Relaxed structures: Hf2Si

In Hf2Si, one Hf atom in 16 was replaced by Zr or Ta. All runs used one cell of 24 atoms, in which the atoms and the lattice relaxed.

Zr substituting for Hf in Hf2Si (I4/mcm), 1 in 16, relaxed in r2SCAN:
{"group": "Imm2", "cell": {"a": 9.286, "b": 10.357, "c": 9.276}, "sites": [["Hf", "2a", 0, 0, 0.1564], ["Hf", "2b", 0, 0.5, 0.1568], ["Hf", "2b", 0, 0.5, 0.8432], ["Hf", "4c", 0.1565, 0.5, 0.5001], ["Hf", "4c", 0.1568, 0, 0.4998], ["Hf", "4d", 0, 0.2498, 0.3433], ["Hf", "4d", 0, 0.2502, 0.6566], ["Hf", "8e", 0.1569, 0.2509, 0.0002], ["Si", "8e", 0.2496, 0.3747, 0.2501], ["Si", "8e", 0.2499, 0.1249, 0.2498], ["Zr", "2a", 0, 0, 0.8437]]}

Zr substituting for Hf in Hf2Si (I4/mcm), 1 in 16, relaxed in PBEsol:
{"group": "Imm2", "cell": {"a": 9.216, "b": 10.302, "c": 9.207}, "sites": [["Hf", "2a", 0, 0, 0.1564], ["Hf", "2b", 0, 0.5, 0.1569], ["Hf", "2b", 0, 0.5, 0.843], ["Hf", "4c", 0.1567, 0.5, 0.5], ["Hf", "4c", 0.1569, 0, 0.4998], ["Hf", "4d", 0, 0.2498, 0.3432], ["Hf", "4d", 0, 0.2502, 0.6568], ["Hf", "8e", 0.157, 0.2509, 0.0002], ["Si", "8e", 0.2497, 0.3748, 0.2502], ["Si", "8e", 0.2498, 0.1249, 0.2497], ["Zr", "2a", 0, 0, 0.8435]]}

Zr substituting for Hf in Hf2Si (I4/mcm), 1 in 16, relaxed in HSE06:
{"group": "Imm2", "cell": {"a": 9.314, "b": 10.363, "c": 9.309}, "sites": [["Hf", "2a", 0, 0, 0.1558], ["Hf", "2b", 0, 0.5, 0.1564], ["Hf", "2b", 0, 0.5, 0.8436], ["Hf", "4c", 0.1563, 0.5, 0.5], ["Hf", "4c", 0.1564, 0, 0.4998], ["Hf", "4d", 0, 0.2499, 0.3437], ["Hf", "4d", 0, 0.2501, 0.6563], ["Hf", "8e", 0.1565, 0.2507, 0.0002], ["Si", "8e", 0.2499, 0.1249, 0.2498], ["Si", "8e", 0.2499, 0.3749, 0.2502], ["Zr", "2a", 0, 0, 0.8437]]}

Ta substituting for Hf in Hf2Si (I4/mcm), 1 in 16, relaxed in r2SCAN:
{"group": "Imm2", "cell": {"a": 9.205, "b": 10.326, "c": 9.255}, "sites": [["Hf", "2a", 0, 0, 0.3479], ["Hf", "2b", 0, 0.5, 0.3424], ["Hf", "2b", 0, 0.5, 0.6565], ["Hf", "4c", 0.1565, 0, 0.9995], ["Hf", "4c", 0.158, 0.5, 0.0002], ["Hf", "4d", 0, 0.2489, 0.8423], ["Hf", "4d", 0, 0.251, 0.1561], ["Hf", "8e", 0.157, 0.2498, 0.5004], ["Si", "8e", 0.2473, 0.1233, 0.7493], ["Si", "8e", 0.25, 0.125, 0.2498], ["Ta", "2a", 0, 0, 0.659]]}

Ta substituting for Hf in Hf2Si (I4/mcm), 1 in 16, relaxed in PBEsol:
{"group": "Imm2", "cell": {"a": 9.139, "b": 10.275, "c": 9.189}, "sites": [["Hf", "2a", 0, 0, 0.348], ["Hf", "2b", 0, 0.5, 0.3422], ["Hf", "2b", 0, 0.5, 0.6565], ["Hf", "4c", 0.1566, 0, 0.9995], ["Hf", "4c", 0.1582, 0.5, 0.0002], ["Hf", "4d", 0, 0.249, 0.8423], ["Hf", "4d", 0, 0.2511, 0.1562], ["Hf", "8e", 0.1571, 0.2497, 0.5004], ["Si", "8e", 0.2473, 0.1235, 0.7493], ["Si", "8e", 0.2499, 0.125, 0.2498], ["Ta", "2a", 0, 0, 0.6592]]}

Ta substituting for Hf in Hf2Si (I4/mcm), 1 in 16, relaxed in HSE06:
{"group": "Imm2", "cell": {"a": 9.234, "b": 10.336, "c": 9.285}, "sites": [["Hf", "2a", 0, 0, 0.3482], ["Hf", "2b", 0, 0.5, 0.3427], ["Hf", "2b", 0, 0.5, 0.6563], ["Hf", "4c", 0.1562, 0, 0.9994], ["Hf", "4c", 0.1577, 0.5, 0.0002], ["Hf", "4d", 0, 0.2488, 0.8424], ["Hf", "4d", 0, 0.251, 0.1558], ["Hf", "8e", 0.1568, 0.2499, 0.5005], ["Si", "8e", 0.247, 0.1233, 0.7492], ["Si", "8e", 0.25, 0.375, 0.7499], ["Ta", "2a", 0, 0, 0.6586]]}
